Relaxed structures: ZrSnS2Se2

Biaxial strain was applied to a sheet of ZrSnS2Se2 in its plane. Positive strain is tensile. Only the atoms relaxed in the strained cells.

A sheet of ZrSnS2Se2, -1.2% biaxial strain in its plane, relaxed in PBE (VASP):
6
Lattice="3.6848 0 0 0 6.5019 0 0 0 16.2943" pbc="T T F"
Se 1.842 1.046 6.48
S 0 4.352 6.693
Zr 0 0 8.147
Sn 1.842 3.251 8.147
S 0 2.15 9.601
Se 1.842 5.455 9.814

A sheet of ZrSnS2Se2, +1.2% biaxial strain in its plane, relaxed in PBE (VASP):
6
Lattice="3.7743 0 0 0 6.6598 0 0 0 16.2943" pbc="T T F"
Se 1.887 1.072 6.521
S 0 4.459 6.731
Zr 0 0 8.147
Sn 1.887 3.33 8.147
S 0 2.201 9.563
Se 1.887 5.588 9.774

A sheet of ZrSnS2Se2, +2.4% biaxial strain in its plane, relaxed in PBE (VASP):
6
Lattice="3.819 0 0 0 6.7388 0 0 0 16.2943" pbc="T T F"
Se 1.91 1.085 6.542
S 0 4.513 6.751
Zr 0 0 8.147
Sn 1.91 3.369 8.147
S 0 2.226 9.544
Se 1.91 5.654 9.753
